Relaxed structures: BaFe2PAs

A uniaxial stress strained BaFe2PAs along [100]. Positive strain is tensile. The atoms and the rest of the lattice relaxed, so that the only stress is the imposed one.

BaFe2PAs (I4mm), relaxed in r2SCAN+rVV10 (our DFT code):
{"group": "I4mm", "cell": {"a": 3.833, "c": 12.483}, "sites": [["As", "2a", 0, 0, 0.6581], ["Ba", "2a", 0, 0, 0.0003], ["Fe", "4b", 0, 0.5, 0.2595], ["P", "2a", 0, 0, 0.3416]]}

BaFe2PAs (I4mm), relaxed in MS-PBEl (VASP):
{"group": "I4mm", "cell": {"a": 3.845, "c": 12.574}, "sites": [["As", "2a", 0, 0, 0.6584], ["Ba", "2a", 0, 0, 0.0003], ["Fe", "4b", 0, 0.5, 0.2593], ["P", "2a", 0, 0, 0.3416]]}

BaFe2PAs (I4mm), relaxed in HSE06 (our DFT code):
{"group": "I4mm", "cell": {"a": 3.876, "c": 12.116}, "sites": [["As", "2a", 0, 0, 0.6608], ["Ba", "2a", 0, 0, 0.0025], ["Fe", "4b", 0, 0.5, 0.2601], ["P", "2a", 0, 0, 0.3354]]}

BaFe2PAs (I4mm), -1.5% uniaxial strain along [100], relaxed in r2SCAN (our DFT code):
{"group": "Imm2", "cell": {"a": 3.787, "b": 3.853, "c": 12.665}, "sites": [["As", "2a", 0, 0, 0.6586], ["Ba", "2a", 0, 0, 0.9998], ["Fe", "2b", 0, 0.5, 0.2605], ["Fe", "2b", 0, 0.5, 0.7585], ["P", "2a", 0, 0, 0.3414]]}

BaFe2PAs (I4mm), -1.5% uniaxial strain along [100], relaxed in PBEsol (our DFT code):
{"group": "Imm2", "cell": {"a": 3.769, "b": 3.834, "c": 12.376}, "sites": [["As", "2a", 0, 0, 0.6566], ["Ba", "2a", 0, 0, 0.9993], ["Fe", "2b", 0, 0.5, 0.2606], ["Fe", "2b", 0, 0.5, 0.7585], ["P", "2a", 0, 0, 0.344]]}

BaFe2PAs (I4mm), -1.5% uniaxial strain along [100], relaxed in r2SCAN+rVV10 (our DFT code):
{"group": "Imm2", "cell": {"a": 3.775, "b": 3.841, "c": 12.579}, "sites": [["As", "2a", 0, 0, 0.6578], ["Ba", "2a", 0, 0, 0.9999], ["Fe", "2b", 0, 0.5, 0.2605], ["Fe", "2b", 0, 0.5, 0.7585], ["P", "2a", 0, 0, 0.3422]]}

BaFe2PAs (I4mm), -1.5% uniaxial strain along [100], relaxed in MS-PBEl (VASP):
{"group": "Imm2", "cell": {"a": 3.787, "b": 3.854, "c": 12.672}, "sites": [["As", "2a", 0, 0, 0.6581], ["Ba", "2a", 0, 0, 0.9999], ["Fe", "2b", 0, 0.5, 0.2604], ["Fe", "2b", 0, 0.5, 0.7582], ["P", "2a", 0, 0, 0.3422]]}

BaFe2PAs (I4mm), -1.5% uniaxial strain along [100], relaxed in HSE06 (our DFT code):
{"group": "Imm2", "cell": {"a": 3.813, "b": 3.869, "c": 12.286}, "sites": [["As", "2a", 0, 0, 0.6595], ["Ba", "2a", 0, 0, 0.0026], ["Fe", "2b", 0, 0.5, 0.2613], ["Fe", "2b", 0, 0.5, 0.7594], ["P", "2a", 0, 0, 0.3361]]}

BaFe2PAs (I4mm), -0.75% uniaxial strain along [100], relaxed in r2SCAN (our DFT code):
{"group": "Imm2", "cell": {"a": 3.816, "b": 3.849, "c": 12.619}, "sites": [["As", "2a", 0, 0, 0.6588], ["Ba", "2a", 0, 0, 0], ["Fe", "2b", 0, 0.5, 0.26], ["Fe", "2b", 0, 0.5, 0.759], ["P", "2a", 0, 0, 0.3411]]}

BaFe2PAs (I4mm), -0.75% uniaxial strain along [100], relaxed in PBEsol (our DFT code):
{"group": "Imm2", "cell": {"a": 3.797, "b": 3.83, "c": 12.325}, "sites": [["As", "2a", 0, 0, 0.6567], ["Ba", "2a", 0, 0, 0.9994], ["Fe", "2b", 0, 0.5, 0.2601], ["Fe", "2b", 0, 0.5, 0.759], ["P", "2a", 0, 0, 0.3437]]}

BaFe2PAs (I4mm), -0.75% uniaxial strain along [100], relaxed in r2SCAN+rVV10 (our DFT code):
{"group": "Imm2", "cell": {"a": 3.803, "b": 3.837, "c": 12.531}, "sites": [["As", "2a", 0, 0, 0.658], ["Ba", "2a", 0, 0, 0.0001], ["Fe", "2b", 0, 0.5, 0.26], ["Fe", "2b", 0, 0.5, 0.759], ["P", "2a", 0, 0, 0.3419]]}

BaFe2PAs (I4mm), -0.75% uniaxial strain along [100], relaxed in MS-PBEl (VASP):
{"group": "Imm2", "cell": {"a": 3.816, "b": 3.849, "c": 12.622}, "sites": [["As", "2a", 0, 0, 0.6583], ["Ba", "2a", 0, 0, 0.0002], ["Fe", "2b", 0, 0.5, 0.2599], ["Fe", "2b", 0, 0.5, 0.7587], ["P", "2a", 0, 0, 0.3419]]}

BaFe2PAs (I4mm), -0.75% uniaxial strain along [100], relaxed in HSE06 (our DFT code):
{"group": "C2", "cell": {"a": 5.455, "b": 12.197, "c": 3.843, "beta": 134.76}, "sites": [["As", "2a", 0, 0.3398, 0], ["Ba", "2a", 0, 0.9974, 0], ["Fe", "2b", 0, 0.2393, 0.5], ["Fe", "2b", 0, 0.7403, 0.5], ["P", "2a", 0, 0.6643, 0]]}

BaFe2PAs (I4mm), +0.75% uniaxial strain along [100], relaxed in r2SCAN (our DFT code):
{"group": "Imm2", "cell": {"a": 3.841, "b": 3.874, "c": 12.528}, "sites": [["As", "2a", 0, 0, 0.341], ["Ba", "2a", 0, 0, 0.9997], ["Fe", "2b", 0, 0.5, 0.241], ["Fe", "2b", 0, 0.5, 0.74], ["P", "2a", 0, 0, 0.6594]]}

BaFe2PAs (I4mm), +0.75% uniaxial strain along [100], relaxed in PBEsol (our DFT code):
{"group": "Imm2", "cell": {"a": 3.822, "b": 3.855, "c": 12.224}, "sites": [["As", "2a", 0, 0, 0.3431], ["Ba", "2a", 0, 0, 0.0002], ["Fe", "2b", 0, 0.5, 0.241], ["Fe", "2b", 0, 0.5, 0.74], ["P", "2a", 0, 0, 0.6568]]}

BaFe2PAs (I4mm), +0.75% uniaxial strain along [100], relaxed in r2SCAN+rVV10 (our DFT code):
{"group": "Imm2", "cell": {"a": 3.829, "b": 3.861, "c": 12.436}, "sites": [["As", "2a", 0, 0, 0.3418], ["Ba", "2a", 0, 0, 0.9996], ["Fe", "2b", 0, 0.5, 0.241], ["Fe", "2b", 0, 0.5, 0.7401], ["P", "2a", 0, 0, 0.6586]]}

BaFe2PAs (I4mm), +0.75% uniaxial strain along [100], relaxed in MS-PBEl (VASP):
{"group": "Imm2", "cell": {"a": 3.841, "b": 3.874, "c": 12.526}, "sites": [["As", "2a", 0, 0, 0.3415], ["Ba", "2a", 0, 0, 0.9994], ["Fe", "2b", 0, 0.5, 0.2413], ["Fe", "2b", 0, 0.5, 0.7402], ["P", "2a", 0, 0, 0.6587]]}

BaFe2PAs (I4mm), +0.75% uniaxial strain along [100], relaxed in HSE06 (our DFT code):
{"group": "Imm2", "cell": {"a": 3.878, "b": 3.901, "c": 12.071}, "sites": [["As", "2a", 0, 0, 0.339], ["Ba", "2a", 0, 0, 0.9972], ["Fe", "2b", 0, 0.5, 0.2403], ["Fe", "2b", 0, 0.5, 0.7396], ["P", "2a", 0, 0, 0.665]]}

BaFe2PAs (I4mm), +1.5% uniaxial strain along [100], relaxed in r2SCAN (our DFT code):
{"group": "Imm2", "cell": {"a": 3.838, "b": 3.903, "c": 12.483}, "sites": [["As", "2a", 0, 0, 0.3408], ["Ba", "2a", 0, 0, 0.9995], ["Fe", "2b", 0, 0.5, 0.2415], ["Fe", "2b", 0, 0.5, 0.7396], ["P", "2a", 0, 0, 0.6597]]}

BaFe2PAs (I4mm), +1.5% uniaxial strain along [100], relaxed in PBEsol (our DFT code):
{"group": "Imm2", "cell": {"a": 3.819, "b": 3.883, "c": 12.176}, "sites": [["As", "2a", 0, 0, 0.343], ["Ba", "2a", 0, 0, 0], ["Fe", "2b", 0, 0.5, 0.2416], ["Fe", "2b", 0, 0.5, 0.7394], ["P", "2a", 0, 0, 0.6571]]}

BaFe2PAs (I4mm), +1.5% uniaxial strain along [100], relaxed in r2SCAN+rVV10 (our DFT code):
{"group": "Imm2", "cell": {"a": 3.826, "b": 3.89, "c": 12.387}, "sites": [["As", "2a", 0, 0, 0.3417], ["Ba", "2a", 0, 0, 0.9994], ["Fe", "2b", 0, 0.5, 0.2415], ["Fe", "2b", 0, 0.5, 0.7396], ["P", "2a", 0, 0, 0.6589]]}

BaFe2PAs (I4mm), +1.5% uniaxial strain along [100], relaxed in MS-PBEl (VASP):
{"group": "Imm2", "cell": {"a": 3.838, "b": 3.903, "c": 12.479}, "sites": [["As", "2a", 0, 0, 0.3413], ["Ba", "2a", 0, 0, 0.9993], ["Fe", "2b", 0, 0.5, 0.2418], ["Fe", "2b", 0, 0.5, 0.7397], ["P", "2a", 0, 0, 0.659]]}

BaFe2PAs (I4mm), +1.5% uniaxial strain along [100], relaxed in HSE06 (our DFT code):
{"group": "Imm2", "cell": {"a": 3.878, "b": 3.93, "c": 12.021}, "sites": [["As", "2a", 0, 0, 0.3387], ["Ba", "2a", 0, 0, 0.9971], ["Fe", "2b", 0, 0.5, 0.2408], ["Fe", "2b", 0, 0.5, 0.7392], ["P", "2a", 0, 0, 0.6652]]}

BaFe2PAs (I4mm), +1.5% uniaxial strain along [100], other dimensions held, relaxed in r2SCAN (our DFT code):
{"group": "Imm2", "cell": {"a": 3.845, "b": 3.903, "c": 12.574}, "sites": [["As", "2a", 0, 0, 0.3403], ["Ba", "2a", 0, 0, 0.9997], ["Fe", "2b", 0, 0.5, 0.2414], ["Fe", "2b", 0, 0.5, 0.7397], ["P", "2a", 0, 0, 0.6601]]}

BaFe2PAs (I4mm), +1.5% uniaxial strain along [100], other dimensions held, relaxed in PBEsol (our DFT code):
{"group": "Imm2", "cell": {"a": 3.826, "b": 3.883, "c": 12.274}, "sites": [["As", "2a", 0, 0, 0.3424], ["Ba", "2a", 0, 0, 0.0002], ["Fe", "2b", 0, 0.5, 0.2414], ["Fe", "2b", 0, 0.5, 0.7396], ["P", "2a", 0, 0, 0.6576]]}

BaFe2PAs (I4mm), +1.5% uniaxial strain along [100], other dimensions held, relaxed in r2SCAN+rVV10 (our DFT code):
{"group": "Imm2", "cell": {"a": 3.832, "b": 3.89, "c": 12.488}, "sites": [["As", "2a", 0, 0, 0.3412], ["Ba", "2a", 0, 0, 0.9996], ["Fe", "2b", 0, 0.5, 0.2414], ["Fe", "2b", 0, 0.5, 0.7397], ["P", "2a", 0, 0, 0.6593]]}

BaFe2PAs (I4mm), +1.5% uniaxial strain along [100], other dimensions held, relaxed in MS-PBEl (VASP):
{"group": "Imm2", "cell": {"a": 3.845, "b": 3.903, "c": 12.574}, "sites": [["As", "2a", 0, 0, 0.3408], ["Ba", "2a", 0, 0, 0.9994], ["Fe", "2b", 0, 0.5, 0.2417], ["Fe", "2b", 0, 0.5, 0.7398], ["P", "2a", 0, 0, 0.6594]]}

BaFe2PAs (I4mm), +1.5% uniaxial strain along [100], other dimensions held, relaxed in HSE06 (our DFT code):
{"group": "Imm2", "cell": {"a": 3.872, "b": 3.93, "c": 12.156}, "sites": [["As", "2a", 0, 0, 0.3382], ["Ba", "2a", 0, 0, 0.9973], ["Fe", "2b", 0, 0.5, 0.2408], ["Fe", "2b", 0, 0.5, 0.739], ["P", "2a", 0, 0, 0.6657]]}
